Relaxed structures: CrBrI2

The crystal structure of CrBrI2 was changed from Ama2 to Cmcm or Amm2. The composition was held, and the atoms and the lattice relaxed within each structure's symmetry.

CrBrI2 (Ama2), spin-polarized, not the ground state, relaxed in r2SCAN+rVV10 (our DFT code):
{"group": "Ama2", "cell": {"a": 6.478, "b": 6.928, "c": 11.835}, "sites": [["Br", "4b", 0.25, 0.3631, 0.6471], ["Cr", "4a", 0, 0, 0.0036], ["I", "4b", 0.25, 0.317, 0.0022], ["I", "4b", 0.25, 0.3475, 0.3432]]}

CrBrI2 (Ama2), spin-polarized, not the ground state, relaxed in rVV10 (our DFT code):
{"group": "Ama2", "cell": {"a": 6.519, "b": 6.893, "c": 11.741}, "sites": [["Br", "4b", 0.25, 0.3604, 0.6505], ["Cr", "4a", 0, 0, 0.0037], ["I", "4b", 0.25, 0.3223, 0.0018], ["I", "4b", 0.25, 0.3453, 0.3401]]}

CrBrI2 (Ama2), spin-polarized, not the ground state, relaxed in optPBE-vdW (VASP):
{"group": "Ama2", "cell": {"a": 6.541, "b": 7.074, "c": 12.033}, "sites": [["Br", "4b", 0.25, 0.3645, 0.646], ["Cr", "4a", 0, 0, 0.0034], ["I", "4b", 0.25, 0.3129, 0.0022], ["I", "4b", 0.25, 0.3491, 0.3445]]}

CrBrI2 (Cmcm), spin-polarized, not the ground state, relaxed in rVV10 (our DFT code):
{"group": "Cmcm", "cell": {"a": 12.148, "b": 6.652, "c": 6.513}, "sites": [["Br", "4c", 0, 0.2917, 0.25], ["Cr", "4a", 0, 0, 0], ["I", "8g", 0.1554, 0.1773, 0.75]]}

CrBrI2 (Cmcm), spin-polarized, not the ground state, relaxed in optPBE-vdW (VASP):
{"group": "Cmcm", "cell": {"a": 12.484, "b": 6.806, "c": 6.537}, "sites": [["Br", "4c", 0, 0.2841, 0.25], ["Cr", "4a", 0, 0, 0], ["I", "8g", 0.1509, 0.1717, 0.75]]}

CrBrI2 (Amm2), spin-polarized, not the ground state, relaxed in rVV10 (our DFT code):
{"group": "Amm2", "cell": {"a": 6.521, "b": 11.767, "c": 6.908}, "sites": [["Br", "4e", 0.5, 0.1482, 0.145], ["Cr", "4c", 0.2555, 0, 0.0043], ["I", "2a", 0, 0, 0.3224], ["I", "2b", 0.5, 0, 0.6787], ["I", "4d", 0, 0.1609, 0.8509]]}

CrBrI2 (Amm2), spin-polarized, not the ground state, relaxed in optPBE-vdW (VASP):
{"group": "Amm2", "cell": {"a": 6.546, "b": 12.049, "c": 7.089}, "sites": [["Br", "4e", 0.5, 0.144, 0.1408], ["Cr", "4c", 0.2555, 0, 0.0041], ["I", "2a", 0, 0, 0.313], ["I", "2b", 0.5, 0, 0.6883], ["I", "4d", 0, 0.1567, 0.8551]]}
